Computed properties of SnNi2SeS2 (C2/m)

This crystal was built from SnNi2Se3 (P-3m1) by replacing 66.7% of the Se by S in an ordered pattern.

Structure relaxed by PBEsol in our DFT code. Also run on that structure: the hybrid HSE12s (VASP). Relaxed separately: the machine-learned potential SevenNet-l3i5 and r2SCAN (our DFT code).

Computing times, on virtual CPUs of a shared AMD EPYC server
Method | k-points | One run
PBEsol (our DFT code) | 5×5×6 | 60 s on 1 CPU
r2SCAN (our DFT code) | 5×5×6 | 64 s on 1 CPU
HSE12s (VASP) | 6×6×6 | not given
SevenNet-l3i5 | n/a | under 1 s on 1 CPU
One run is the wall time to compute the 12-atom cell from scratch, at fixed geometry with those k-points, plus any analysis of its bands, orbitals and charges, which differs between methods.

The properties listed below are for a state with no moment on Ni. The formation energy's elemental references include the S8 molecule. HSE12s tends to make a metal's bands too wide and its moments too large, so a GGA is often nearer to measurement. HSE12s is a refit of the screened hybrid HSE06, with more exact exchange of half the range. The density of states is a broadened average over interpolated bands, and can be 20% or more from the value at the Fermi level itself.

Property | Method and value
Formation energy (eV/atom) | PBEsol gives −0.402, SevenNet-l3i5 gives −0.345, r2SCAN gives −0.383
Volume per atom (Å³) | PBEsol gives 17.04, SevenNet-l3i5 gives 19.18, r2SCAN gives 17.86
Bulk modulus (GPa) | PBEsol gives 69, SevenNet-l3i5 gives 39, r2SCAN gives 54
Density of states within 0.4 eV of E_F (states/eV per atom) | PBEsol gives 0.54, HSE12s gives 0.10, r2SCAN gives 0.51
Shear modulus (GPa) | PBEsol gives 30, SevenNet-l3i5 gives 18, r2SCAN gives 27
Debye temperature from elasticity (K) | PBEsol gives 285, SevenNet-l3i5 gives 226, r2SCAN gives 270

It has no band gap in PBEsol. It has none in HSE12s either. GAM in the program VASP has no result, as it relaxes the crystal to another structure. The hybrid HSE06 in our DFT code has no result, as it relaxes the crystal to another structure.

At 0 K, PBEsol finds no imaginary vibration at the zone centre.

The crystal is monoclinic, C2/m (No. 12), with a = 12.103 Å, b = 6.708 Å, c = 5.040 Å, β = 91.6°. Its sites are Ni 2a (0, 0, 0), 4e (1/4, 1/4, 0), 2b (0, 1/2, 0); Se 4i (0.1689, 0, 0.736); S 8j (0.0905, 0.256, 0.207); Sn 4i (0.3428, 0, 0.363).